Relaxed structures: Sc3Cu2Ga3

In Sc3Cu2Ga3, one Ga atom in 18 (10-fold site) was replaced by Ge or Sn. All runs used one cell of 48 atoms, in which the atoms and the lattice relaxed.

Sc3Cu2Ga3 (Cmcm), relaxed in r2SCAN:
{"group": "Cmcm", "cell": {"a": 4.116, "b": 9.876, "c": 13.603}, "sites": [["Cu", "8f", 0, 0.2933, 0.602], ["Ga", "4c", 0, 0.1479, 0.75], ["Ga", "8f", 0, 0.1175, 0.0396], ["Sc", "4c", 0, 0.1433, 0.25], ["Sc", "8f", 0, 0.4128, 0.1095]]}

Sc3Cu2Ga3 (Cmcm), relaxed in PBEsol:
{"group": "Cmcm", "cell": {"a": 4.088, "b": 9.804, "c": 13.498}, "sites": [["Cu", "8f", 0, 0.2923, 0.6024], ["Ga", "4c", 0, 0.1459, 0.75], ["Ga", "8f", 0, 0.1178, 0.0395], ["Sc", "4c", 0, 0.1443, 0.25], ["Sc", "8f", 0, 0.4146, 0.1098]]}

Ge substituting for Ga (10-fold site) in Sc3Cu2Ga3 (Cmcm), 1 in 18, relaxed in r2SCAN:
48
Lattice="6.1662 4.9428 -0.0003 -6.1662 4.9428 -0.0003 0 -0.0008 13.5962" pbc="T T T"
Ga 0 1.169 0.539
Ga -2.055 6.112 0.539
Ge 2.055 6.074 0.554
Cu 2.055 2.039 1.395
Cu -2.059 2.061 1.365
Cu 0.004 7.003 1.365
Sc -4.111 4.104 1.481
Sc 0.007 4.081 1.495
Sc 4.104 4.081 1.495
Sc 0.009 1.413 3.404
Ga -2.06 3.474 3.39
Ga 2.055 3.481 3.403
Sc -2.065 6.355 3.404
Sc 2.055 6.357 3.387
Ga 0.004 8.417 3.39
Sc -4.111 4.072 5.309
Sc -0.003 4.082 5.304
Sc 4.113 4.082 5.304
Cu -2.053 2.044 5.408
Cu 2.055 2.045 5.414
Cu -0.002 6.987 5.408
Ga 2.055 6.101 6.249
Ga 0 1.161 6.261
Ga -2.055 6.103 6.261
Ga -2.053 3.78 7.336
Ga 2.055 3.783 7.338
Ga -0.002 8.723 7.335
Cu 0.001 2.894 8.185
Cu -2.057 7.836 8.185
Cu 2.055 7.838 8.18
Sc -4.111 5.8 8.289
Sc 0.002 5.804 8.285
Sc 4.109 5.804 8.285
Ga -0.002 1.456 10.207
Sc -2.052 3.523 10.194
Sc 2.055 3.526 10.194
Ga -2.053 6.399 10.207
Ga 2.055 6.415 10.197
Sc -0.004 8.466 10.194
Sc -4.111 5.78 12.102
Sc 0.022 5.815 12.118
Sc 4.089 5.815 12.118
Cu -0.002 2.904 12.206
Cu -2.053 7.847 12.205
Cu 2.055 7.824 12.251
Ga -2.038 3.812 13.048
Ga -0.017 8.755 13.048
Ga 2.055 3.738 13.064

Ge substituting for Ga (10-fold site) in Sc3Cu2Ga3 (Cmcm), 1 in 18, relaxed in PBEsol:
48
Lattice="6.1255 4.9052 -0.0004 -6.1255 4.9052 -0.0004 0 -0.0011 13.4897" pbc="T T T"
Ga 0 1.165 0.532
Ge 2.042 6.033 0.547
Ga -2.042 6.071 0.531
Cu 2.042 2.033 1.39
Cu -2.046 2.052 1.36
Cu 0.004 6.957 1.359
Sc -4.084 4.091 1.476
Sc 0.007 4.07 1.489
Sc 4.077 4.07 1.489
Sc 0.008 1.411 3.377
Ga -2.046 3.467 3.363
Ga 2.042 3.473 3.376
Sc -2.05 6.316 3.377
Sc 2.042 6.318 3.36
Ga 0.004 8.372 3.363
Sc -4.084 4.06 5.263
Sc -0.003 4.069 5.257
Sc 4.086 4.069 5.257
Cu -2.04 2.038 5.361
Cu 2.042 2.038 5.366
Cu -0.002 6.943 5.36
Ga 0 1.155 6.214
Ga -2.042 6.06 6.213
Ga 2.042 6.057 6.201
Ga -2.039 3.749 7.277
Ga 2.042 3.751 7.279
Ga -0.002 8.654 7.276
Cu 0.001 2.862 8.127
Cu -2.043 7.768 8.127
Cu 2.042 7.77 8.12
Sc -4.084 5.737 8.23
Sc 0.002 5.742 8.225
Sc 4.082 5.742 8.225
Ga -0.004 1.426 10.126
Sc -2.039 3.488 10.115
Sc 2.042 3.49 10.114
Ga -2.038 6.332 10.126
Ga 2.042 6.348 10.116
Sc -0.003 8.393 10.114
Sc -4.084 5.716 11.999
Sc 0.023 5.75 12.018
Sc 4.06 5.75 12.018
Cu -0.003 2.872 12.104
Cu -2.039 7.777 12.104
Cu 2.042 7.753 12.153
Ga -2.026 3.777 12.949
Ga -0.016 8.682 12.948
Ga 2.042 3.705 12.964

Sn substituting for Ga (10-fold site) in Sc3Cu2Ga3 (Cmcm), 1 in 18, relaxed in r2SCAN:
48
Lattice="6.1897 4.9543 0.0061 -6.1897 4.9543 0.0061 0 0.017 13.658" pbc="T T T"
Ga 0.016 1.165 0.527
Ga -2.079 6.119 0.533
Sn 2.063 6.117 0.537
Cu 2.063 2.034 1.431
Cu -1.98 2.094 1.442
Cu -0.083 7.048 1.448
Sc -4.126 4.142 1.534
Sc -0.019 4.073 1.517
Sc 4.145 4.073 1.517
Sc 0.016 1.428 3.429
Ga 2.063 3.503 3.426
Sc -2.079 6.382 3.435
Ga -2.064 3.5 3.45
Sc 2.063 6.394 3.49
Ga 0.001 8.454 3.456
Sc 0.004 4.101 5.349
Sc 4.123 4.101 5.349
Sc -4.126 4.103 5.352
Cu -2.064 2.062 5.462
Cu 2.063 2.064 5.451
Cu 0.001 7.016 5.468
Ga 0 1.173 6.288
Ga -2.063 6.128 6.295
Ga 2.063 6.127 6.311
Ga -2.062 3.807 7.38
Ga 2.063 3.804 7.379
Ga -0.002 8.761 7.386
Cu 0.001 2.917 8.213
Cu -2.064 7.872 8.219
Cu 2.063 7.871 8.219
Sc -4.126 5.83 8.322
Sc -0.003 5.831 8.328
Sc 4.13 5.831 8.328
Ga 0.006 1.48 10.224
Sc -2.064 3.546 10.237
Sc 2.063 3.541 10.236
Ga -2.07 6.434 10.23
Ga 2.063 6.432 10.231
Sc 0.001 8.501 10.243
Sc -4.126 5.802 12.143
Sc -0.039 5.815 12.105
Sc 4.165 5.815 12.105
Cu -0.021 2.916 12.24
Cu -2.043 7.87 12.246
Cu 2.063 7.907 12.207
Ga 2.063 3.666 13.115
Ga -2.065 3.803 13.123
Ga 0.002 8.757 13.129

Sn substituting for Ga (10-fold site) in Sc3Cu2Ga3 (Cmcm), 1 in 18, relaxed in PBEsol:
48
Lattice="6.1459 4.9175 0.0071 -6.1459 4.9175 0.0071 0 0.0197 13.5518" pbc="T T T"
Ga 0.016 1.158 0.522
Ga -2.065 6.076 0.529
Sn 2.049 6.075 0.535
Cu 2.049 2.03 1.426
Cu -1.967 2.086 1.439
Cu -0.082 7.003 1.446
Sc -4.097 4.125 1.526
Sc -0.02 4.061 1.509
Sc 4.118 4.061 1.509
Sc 0.016 1.429 3.403
Ga -2.05 3.496 3.425
Ga 2.049 3.499 3.398
Sc -2.064 6.347 3.41
Ga 0.001 8.413 3.432
Sc 2.049 6.358 3.465
Sc -4.097 4.094 5.307
Sc 0.004 4.091 5.304
Sc 4.093 4.091 5.304
Cu -2.05 2.059 5.416
Cu 2.049 2.062 5.403
Cu 0.001 6.976 5.423
Ga 0.001 1.17 6.241
Ga -2.049 6.088 6.248
Ga 2.049 6.087 6.266
Ga -2.047 3.778 7.321
Ga 2.049 3.775 7.32
Ga -0.001 8.696 7.328
Cu 0.001 2.888 8.154
Cu -2.05 7.805 8.161
Cu 2.049 7.805 8.163
Sc -4.097 5.771 8.262
Sc -0.004 5.772 8.268
Sc 4.101 5.772 8.268
Ga 0.007 1.451 10.144
Sc -2.049 3.512 10.158
Sc 2.049 3.507 10.155
Ga -2.055 6.368 10.151
Ga 2.049 6.366 10.152
Sc 0 8.43 10.165
Sc -4.097 5.746 12.047
Sc -0.034 5.754 12.01
Sc 4.132 5.754 12.01
Cu -0.022 2.884 12.141
Cu -2.027 7.801 12.148
Cu 2.049 7.844 12.104
Ga 2.049 3.64 13.012
Ga -2.052 3.771 13.023
Ga 0.004 8.688 13.031
